HfIrPdIn (F-43m)

HfIrPdIn was modelled from HfIrCuIn (F-43m) by replacing Cu by Pd.

Method
Structure relaxed by r2SCAN in our DFT code. Relaxed separately: the hybrid HSE06 (our DFT code).

Computing times, on virtual CPUs of a shared AMD EPYC server
Method | k-points | One run
r2SCAN (our DFT code) | 10×10×10 | 38 s on 1 CPU
rMS-RPBEl (VASP) | 10×10×10 | not given
rSCAN (GPAW) | 10×10×10 | not given
HSE06 (our DFT code) | 8×8×8 | 41 s on 4 CPUs
HSE12s+SOC (our DFT code) | 8×8×8 | 1.8 min on 16 CPUs
One run is the wall time to compute the 4-atom cell from scratch, at fixed geometry with those k-points, plus any analysis of its bands, orbitals and charges, which differs between methods.

The plasma energy is the unscreened one, from the bands' slopes on the Fermi surface, which was sampled on a fine grid of its own, and not on the k-mesh. It is not the plasmon's energy, which is shifted by transitions between bands. Among metals that have been measured, Drude fits to optical data mostly come within 10% of such values for simple and noble metals. They are up to about 40% lower for transition metals and their compounds, and lower still for strongly correlated ones. Spin-orbit coupling can matter with Hf and Ir: in tests on metals with 5d elements, it lowered the plasma energy by 5% typically and 17% at most. The product ρλ of resistivity and mean free path follows from the Fermi surface alone, which was sampled on a fine grid of its own, and not on the k-mesh. It assumes one mean free path λ for all electrons, and gives neither ρ nor λ by itself. The smaller it is, the less resistivity a thin film's or wire's surfaces add. As a guide to real films it is rough: among metals that have been measured, fits to resistivity against thickness match it for some, and are larger for most, at times tenfold. Spin-orbit coupling can matter with Hf and Ir: in tests on W and Pt, it raised ρλ by 10 to 25%. HSE06 tends to make a metal's bands too wide and its moments too large, so a GGA is often nearer to measurement.

Structure
The crystal is cubic (F-43m). Its primitive cell in POSCAR format:
HfIrPdIn
1.0
0 3.2564 3.2564
3.2564 0 3.2564
3.2564 3.2564 0
Pd In Hf Ir
1 1 1 1
Direct
0.25 0.25 0.25
0.5 0.5 0.5
0 0 0
0.75 0.75 0.75

Properties
Method | Formation energy (eV/atom) | Volume per atom (Å³) | Drude plasma energy (mean over directions), in eV | Resistivity times mean free path, ρλ (mean over directions), in 10⁻¹⁶ Ω m²
r2SCAN | −0.735 | 17.27 | 4.90 | 11.8
HSE06 | −0.821 | 17.28 | n/a | n/a

It has no band gap in r2SCAN, and the states at the Fermi level are mainly Ir d, Hf d and In p. It has none in HSE06 or HSE12s+SOC either.

Stability
At 0 K, PBEsol in our DFT code finds an imaginary vibration in a supercell of 256 atoms, which may only come from too few k-points, though HSE06 finds no imaginary vibration at the zone centre.